Crystal record: Ca3Co2Ge3 (Cmcm)

The starting structure is that of Lu3Ir2Ge3 (Cmcm), with Ir replaced by Co, and Lu replaced by Ca.

VASP relaxed the atoms and the lattice in PBE, with PBE PAW potentials (Ca_pv, Co, Ge_d), a 520 eV cutoff, Gaussian smearing of 0.1 eV and 7×7×2 k-points along the computed cell's own vectors. The spins are collinear and spin–orbit coupling is left out, so no moment has an orbital part. An atom's moment is the part within a sphere round it, so the atoms' moments needn't add up to the cell's.

Computing times, on virtual CPUs of a shared Intel Xeon server
Method | k-points | Work | Runs | Total CPU time
PBE (VASP) | 7×7×2 | 1 cell of 16 atoms, relaxed | 5 | 9.7 h
A total includes any relaxation, mostly from another method's geometry, and further runs for band edges, spin states, other properties or references, whose cells and meshes can differ.

The PBE formation energy is against the pure elements, each relaxed by the same method, and has no fitted corrections. In a test on known compounds, such values lay typically 0.05 eV per atom from measured enthalpies, and over 0.18 in one case of ten. It doesn't show whether the crystal is stable against other compounds.

The crystal is orthorhombic, Cmcm (No. 63), with a = 4.211 Å, b = 10.911 Å, c = 13.946 Å. These and the sites are of the conventional cell, and the computed one has 16 atoms.

Element | Site | Position | Spin moment in PBE (μB)
Ca | 8f | 0, 0.4215, 0.1119 | 0.00
Ca | 4c | 0, 0.1326, 1/4 | 0.00
Co | 8f | 0, 0.7192, 0.0818 | 0.00
Ge | 8f | 0, 0.1317, 0.0416 | 0.00
Ge | 4c | 0, 0.1798, 3/4 | 0.00

Property | Method and value
Net spin moment of the 16-atom cell | PBE gives 0.00 μB
Formation energy | PBE gives −0.468 eV/atom
Volume | PBE gives 20.02 Å³ per atom

In PBE the state given has no atom with a moment of 0.1 μB or more, and no gap or one of under 0.1 eV. Its spins started with sizes of 2.5 μB on Co. The crystal was first relaxed from a start with parallel spins, and two other patterns of signs were then tried at that geometry. Both ended with much the same moments as the first. An order that wasn't tried may lie lower. The relaxation kept the symmetry of the atoms and their starting spins. Any distortions of under 0.02 Å were then averaged out.